Magnetic moments of Rb2Mn2NiO4 (C2/c)

The starting structure is that of Rb2Mn3O4 (C2/c), with the Mn on one of its sites replaced by Ni.

Method
VASP relaxed the atoms and the lattice in PBE+U, with PBE PAW potentials (O, Mn_pv, Ni_pv, Rb_sv), a 520 eV cutoff, Gaussian smearing of 0.05 eV, U = 3.9 eV on Mn d, U = 6.2 eV on Ni d and 4×4×4 k-points along the computed cell's own vectors. r2SCAN was run once at that geometry, with no U, from the same starting spins. The spins are collinear and spin–orbit coupling is left out, so no moment has an orbital part. An atom's moment is the part within a sphere round it, so the atoms' moments needn't add up to the cell's. In a test, such moments on V to Ni lay typically 0.2 to 0.4 μB from measured ordered moments. In a test, a search of spin orders like the one below ended with antiparallel spins for three in four known antiferromagnets, and with parallel ones for seven in eight ferromagnets.

Computing times, on virtual CPUs of a shared Intel Xeon server
Method | k-points | Work | Runs | Total CPU time
PBE+U (VASP) | 4×4×4 | 1 cell of 18 atoms, relaxed | 9 | 9.6 h
r2SCAN (VASP) | 4×4×4 | 1 cell of 18 atoms, fixed geometry | 1 | 73 min
A total includes any relaxation, mostly from another method's geometry, and further runs for band edges, spin states, other properties or references, whose cells and meshes can differ.

The PBE+U formation energy is against the pure elements, each relaxed by the same method but with no U on Mn or Ni. It includes the fitted corrections of Wang et al. (2021) that the Materials Project uses: −0.687 eV for each O, −1.668 eV for each Mn and −2.541 eV for each Ni. In a test on known compounds, such values lay typically 0.05 eV per atom from measured enthalpies, and over 0.18 in one case of ten. It doesn't show whether the crystal is stable against other compounds.

Structure
The crystal is monoclinic (C2/c). Its 18-atom cell in extended XYZ format, in Å:
18
Lattice="7.7565 -3.4167 0.009 7.7565 3.4167 0.009 -1.2253 0 5.7675" pbc="T T T"
O 8.607 2.367 0.257
O 6.293 2.367 2.644
O 5.681 -2.367 5.528
O 7.994 -2.367 3.141
O 3.427 0.843 1.636
O 11.473 0.843 1.265
O 10.86 -0.843 4.149
O 2.815 -0.843 4.52
Mn 2.898 -0.783 0.485
Mn 12.003 -0.783 2.417
Mn 11.39 0.783 5.301
Mn 2.285 0.783 3.368
Ni 7.45 -3.268 1.451
Ni 6.838 3.268 4.335
Rb 8.32 -0.937 5.737
Rb 5.355 -0.937 2.933
Rb 5.968 0.937 0.049
Rb 8.933 0.937 2.853

Spin moments in μB, in the same order of atoms:
PBE+U: 0.02 0.02 −0.02 −0.02 0.02 0.02 −0.02 −0.02 4.50 4.50 −4.50 −4.50 1.75 −1.75 0.00 0.00 0.00 0.00
r2SCAN: 0.04 0.04 −0.04 −0.04 0.04 0.04 −0.04 −0.04 4.36 4.36 −4.36 −4.36 1.59 −1.59 0.00 0.00 0.00 0.00

Results
Net spin moment of the 18-atom cell: PBE+U gives 0.00 μB, r2SCAN gives 0.00 μB
Formation energy: PBE+U gives −1.588 eV/atom
Volume: PBE+U gives 16.99 Å³ per atom

In PBE+U the state given has antiparallel spins that cancel, and a gap at the computed k-points. Its spins started with sizes of 5 μB on Mn and 3 μB on Ni. The crystal was first relaxed from a start with parallel spins, and two other patterns of signs were then tried at that geometry. The lower lay 69 meV per atom of Mn or Ni below the first state, so it was relaxed in its turn and is the one given. The first had parallel spins, with a net moment of 24.00 μB for this cell. An order that wasn't tried may lie lower. The relaxation kept the symmetry of the atoms and their starting spins. Any distortions of under 0.02 Å were then averaged out.